Relaxed structures: SrBiO3

In SrBiO3, every Sr atom was replaced by Ca or Ba. Each began in the structure of SrBiO3, and the atoms and the lattice relaxed within its symmetry.

CaBiO3 (P21/c), relaxed in r2SCAN (VASP):
{"group": "P2_1/c", "cell": {"a": 5.757, "b": 6.028, "c": 10.101, "beta": 124.44}, "sites": [["Bi", "2a", 0, 0, 0], ["Bi", "2d", 0.5, 0, 0.5], ["Ca", "4e", 0.2277, 0.5576, 0.245], ["O", "4e", 0.1396, 0.6819, 0.9385], ["O", "4e", 0.2452, 0.2089, 0.9217], ["O", "4e", 0.3968, 0.5683, 0.7646]]}

BaBiO3 (P21/c), held on the lattice of SrBiO3, relaxed in r2SCAN (VASP):
{"group": "P2_1/c", "cell": {"a": 5.956, "b": 6.14, "c": 10.379, "beta": 124.93}, "sites": [["Ba", "4e", 0.2573, 0.524, 0.25], ["Bi", "2a", 0, 0, 0], ["Bi", "2d", 0.5, 0, 0.5], ["O", "4e", 0.1899, 0.5142, 0.7593], ["O", "4e", 0.266, 0.213, 0.5363], ["O", "4e", 0.3265, 0.7319, 0.5384]]}

BaBiO3 (P21/c), held on the lattice of SrBiO3, relaxed in PBEsol (VASP):
{"group": "P2_1/c", "cell": {"a": 5.933, "b": 6.124, "c": 10.341, "beta": 124.94}, "sites": [["Ba", "4e", 0.2589, 0.5298, 0.25], ["Bi", "2a", 0, 0, 0], ["Bi", "2d", 0.5, 0, 0.5], ["O", "4e", 0.1825, 0.5188, 0.7583], ["O", "4e", 0.2644, 0.2103, 0.5396], ["O", "4e", 0.3336, 0.7271, 0.5422]]}
